Relaxed structures: SnSSe

In SnSSe, one Sn atom in 8 (next to 6 S) was replaced by Al, Mo or Bi. All runs used one cell of 24 atoms, in which the atoms and the lattice relaxed.

SnSSe (P3m1), relaxed in r2SCAN+rVV10 (VASP):
{"group": "P3m1", "cell": {"a": 3.748, "c": 12.197}, "sites": [["S", "1a", 0, 0, 0.7429], ["S", "1b", "1/3", "2/3", 0.5074], ["Se", "1b", "1/3", "2/3", 0.9934], ["Se", "1c", "2/3", "1/3", 0.2561], ["Sn", "1a", 0, 0, 0.1248], ["Sn", "1c", "2/3", "1/3", 0.6253]]}

SnSSe (P3m1), relaxed in rev-vdW-DF2 (VASP):
{"group": "P3m1", "cell": {"a": 3.776, "c": 12.005}, "sites": [["S", "1a", 0, 0, 0.2532], ["S", "1c", "2/3", "1/3", 0.4959], ["Se", "1b", "1/3", "2/3", 0.7402], ["Se", "1c", "2/3", "1/3", 0.0109], ["Sn", "1a", 0, 0, 0.8754], ["Sn", "1b", "1/3", "2/3", 0.3743]]}

SnSSe (P3m1), relaxed in LDA (CP2K):
{"group": "P3m1", "cell": {"a": 3.72, "c": 11.582}, "sites": [["S", "1a", 0, 0, 0.2498], ["S", "1b", "1/3", "2/3", 0.498], ["Se", "1b", "1/3", "2/3", 0.0137], ["Se", "1c", "2/3", "1/3", 0.7389], ["Sn", "1a", 0, 0, 0.876], ["Sn", "1c", "2/3", "1/3", 0.3736]]}

Al substituting for Sn (next to 6 S) in SnSSe (P3m1), 1 in 8, relaxed in r2SCAN+rVV10 (VASP):
{"group": "P3m1", "cell": {"a": 7.475, "c": 11.727}, "sites": [["Al", "1a", 0, 0, 0.6257], ["S", "1b", "1/3", "2/3", 0.5028], ["S", "1c", "2/3", "1/3", 0.7476], ["S", "3d", 0.1608, 0.3217, 0.7416], ["S", "3d", 0.3209, 0.1605, 0.5092], ["Se", "1a", 0, 0, 0.2619], ["Se", "1b", "1/3", "2/3", 0.9873], ["Se", "3d", 0.3316, 0.1658, 0.9874], ["Se", "3d", 0.5009, 0.0018, 0.2616], ["Sn", "1c", "2/3", "1/3", 0.1232], ["Sn", "3d", 0.0001, 0.5001, 0.6255], ["Sn", "3d", 0.1671, 0.3342, 0.1253]]}

Al substituting for Sn (next to 6 S) in SnSSe (P3m1), 1 in 8, relaxed in rev-vdW-DF2 (VASP):
{"group": "P3m1", "cell": {"a": 7.517, "c": 11.59}, "sites": [["Al", "1a", 0, 0, 0.626], ["S", "1b", "1/3", "2/3", 0.4994], ["S", "1c", "2/3", "1/3", 0.7514], ["S", "3d", 0.1602, 0.3205, 0.7447], ["S", "3d", 0.32, 0.16, 0.5064], ["Se", "1a", 0, 0, 0.2657], ["Se", "1b", "1/3", "2/3", 0.9831], ["Se", "3d", 0.3315, 0.1658, 0.9828], ["Se", "3d", 0.501, 0.0021, 0.2655], ["Sn", "1c", "2/3", "1/3", 0.1229], ["Sn", "3d", 0.0001, 0.5001, 0.6258], ["Sn", "3d", 0.1671, 0.3341, 0.1252]]}

Al substituting for Sn (next to 6 S) in SnSSe (P3m1), 1 in 8, relaxed in LDA (CP2K):
{"group": "P3m1", "cell": {"a": 7.407, "c": 11.243}, "sites": [["Al", "1a", 0, 0, 0.6264], ["S", "1b", "1/3", "2/3", 0.4979], ["S", "1c", "2/3", "1/3", 0.7539], ["S", "3d", 0.1606, 0.3211, 0.7474], ["S", "3d", 0.3208, 0.1604, 0.5046], ["Se", "1a", 0, 0, 0.2662], ["Se", "1b", "1/3", "2/3", 0.9812], ["Se", "3d", 0.3318, 0.1659, 0.981], ["Se", "3d", 0.5009, 0.0018, 0.2663], ["Sn", "1c", "2/3", "1/3", 0.1229], ["Sn", "3d", 0.0001, 0.5, 0.6265], ["Sn", "3d", 0.1672, 0.3343, 0.1248]]}

Mo substituting for Sn (next to 6 S) in SnSSe (P3m1), 1 in 8, relaxed in r2SCAN+rVV10 (VASP):
{"group": "P3m1", "cell": {"a": 7.498, "c": 11.966}, "sites": [["Mo", "1a", 0, 0, 0.6536], ["S", "1b", "1/3", "2/3", 0.5052], ["S", "1c", "2/3", "1/3", 0.746], ["S", "3d", 0.1583, 0.3166, 0.7418], ["S", "3d", 0.3056, 0.1528, 0.5133], ["Se", "1a", 0, 0, 0.2564], ["Se", "1b", "1/3", "2/3", 0.9884], ["Se", "3d", 0.3333, 0.1666, 0.9889], ["Se", "3d", 0.5001, 0.0002, 0.2566], ["Sn", "1c", "2/3", "1/3", 0.1228], ["Sn", "3d", 0.1664, 0.3328, 0.1231], ["Sn", "3d", 0.5043, 0.0086, 0.6187]]}

Mo substituting for Sn (next to 6 S) in SnSSe (P3m1), 1 in 8, relaxed in rev-vdW-DF2 (VASP):
{"group": "P3m1", "cell": {"a": 7.558, "c": 11.746}, "sites": [["Mo", "1a", 0, 0, 0.6549], ["S", "1b", "1/3", "2/3", 0.5014], ["S", "1c", "2/3", "1/3", 0.7519], ["S", "3d", 0.1555, 0.311, 0.7474], ["S", "3d", 0.3018, 0.1509, 0.5115], ["Se", "1a", 0, 0, 0.2596], ["Se", "1b", "1/3", "2/3", 0.9822], ["Se", "3d", 0.3324, 0.1662, 0.9828], ["Se", "3d", 0.5004, 0.0007, 0.2601], ["Sn", "1c", "2/3", "1/3", 0.121], ["Sn", "3d", 0.1665, 0.333, 0.1222], ["Sn", "3d", 0.5046, 0.0093, 0.6189]]}

Mo substituting for Sn (next to 6 S) in SnSSe (P3m1), 1 in 8, relaxed in LDA (CP2K):
{"group": "P3m1", "cell": {"a": 7.448, "c": 11.337}, "sites": [["Mo", "1a", 0, 0, 0.6537], ["S", "1b", "1/3", "2/3", 0.4991], ["S", "1c", "2/3", "1/3", 0.7544], ["S", "3d", 0.1562, 0.3124, 0.7496], ["S", "3d", 0.3032, 0.1516, 0.509], ["Se", "1a", 0, 0, 0.2616], ["Se", "1b", "1/3", "2/3", 0.9799], ["Se", "3d", 0.0001, 0.5, 0.2618], ["Se", "3d", 0.3329, 0.1664, 0.981], ["Sn", "1c", "2/3", "1/3", 0.1215], ["Sn", "3d", 0.1664, 0.3329, 0.1223], ["Sn", "3d", 0.5045, 0.0089, 0.6197]]}

Bi substituting for Sn (next to 6 S) in SnSSe (P3m1), 1 in 8, spin-polarized, relaxed in r2SCAN+rVV10 (VASP):
{"group": "P3m1", "cell": {"a": 7.556, "c": 12.166}, "sites": [["Bi", "1a", 0, 0, 0.6241], ["S", "1b", "1/3", "2/3", 0.5063], ["S", "1c", "2/3", "1/3", 0.7435], ["S", "3d", 0.1749, 0.3498, 0.7462], ["S", "3d", 0.3516, 0.1758, 0.503], ["Se", "1a", 0, 0, 0.2565], ["Se", "1b", "1/3", "2/3", 0.9946], ["Se", "3d", 0.333, 0.1665, 0.9942], ["Se", "3d", 0.5001, 0.0001, 0.2561], ["Sn", "1c", "2/3", "1/3", 0.1251], ["Sn", "3d", 0.1666, 0.3332, 0.1254], ["Sn", "3d", 0.5, 0, 0.625]]}

Bi substituting for Sn (next to 6 S) in SnSSe (P3m1), 1 in 8, spin-polarized, relaxed in rev-vdW-DF2 (VASP):
{"group": "P3m1", "cell": {"a": 7.612, "c": 11.917}, "sites": [["Bi", "1a", 0, 0, 0.6245], ["S", "1b", "1/3", "2/3", 0.5022], ["S", "1c", "2/3", "1/3", 0.7477], ["S", "3d", 0.1753, 0.3506, 0.7505], ["S", "3d", 0.3525, 0.1762, 0.4988], ["Se", "1a", 0, 0, 0.2615], ["Se", "1b", "1/3", "2/3", 0.9896], ["Se", "3d", 0.3326, 0.1663, 0.989], ["Se", "3d", 0.5002, 0.0003, 0.2609], ["Sn", "1c", "2/3", "1/3", 0.1248], ["Sn", "3d", 0.1665, 0.333, 0.1255], ["Sn", "3d", 0.5, 0, 0.6251]]}

Bi substituting for Sn (next to 6 S) in SnSSe (P3m1), 1 in 8, spin-polarized, relaxed in LDA (CP2K):
{"group": "P3m1", "cell": {"a": 7.513, "c": 11.432}, "sites": [["Bi", "1a", 0, 0, 0.6248], ["S", "1b", "1/3", "2/3", 0.4996], ["S", "1c", "2/3", "1/3", 0.7516], ["S", "3d", 0.1754, 0.3507, 0.7545], ["S", "3d", 0.3539, 0.1769, 0.4957], ["Se", "1a", 0, 0, 0.2632], ["Se", "1b", "1/3", "2/3", 0.9865], ["Se", "3d", 0.3329, 0.1664, 0.986], ["Se", "3d", 0.5001, 0.0002, 0.2627], ["Sn", "1c", "2/3", "1/3", 0.1245], ["Sn", "3d", 0.1664, 0.3328, 0.125], ["Sn", "3d", 0.5001, 0.0001, 0.6259]]}
